Relaxed structures: CdZnSSe

In CdZnSSe, every Cd atom was replaced by Mg, Sn, Hg or Pb. Each began in the structure of CdZnSSe, and the atoms and the lattice relaxed within its symmetry.

SnZnSSe (P3m1), unstable to distortion according to a learned potential, relaxed in PBE (VASP):
{"group": "P3m1", "cell": {"a": 4.025, "c": 8.167}, "sites": [["S", "1b", "1/3", "2/3", 0.3217], ["Se", "1c", "2/3", "1/3", 0.9232], ["Sn", "1c", "2/3", "1/3", 0.4913], ["Zn", "1b", "1/3", "2/3", 0.0139]]}

PbZnSSe (P3m1), unstable to distortion according to a learned potential, relaxed in PBE (VASP):
{"group": "P3m1", "cell": {"a": 4.126, "c": 7.914}, "sites": [["Pb", "1c", "2/3", "1/3", 0.4975], ["S", "1b", "1/3", "2/3", 0.3209], ["Se", "1c", "2/3", "1/3", 0.9193], ["Zn", "1b", "1/3", "2/3", 0.0123]]}

PbZnSSe (P3m1), held on the lattice of CdZnSSe, relaxed in PBE (VASP):
{"group": "P3m1", "cell": {"a": 4.12, "c": 6.759}, "sites": [["Pb", "1c", "2/3", "1/3", 0.5018], ["S", "1b", "1/3", "2/3", 0.3265], ["Se", "1c", "2/3", "1/3", 0.9301], ["Zn", "1b", "1/3", "2/3", 0.9917]]}
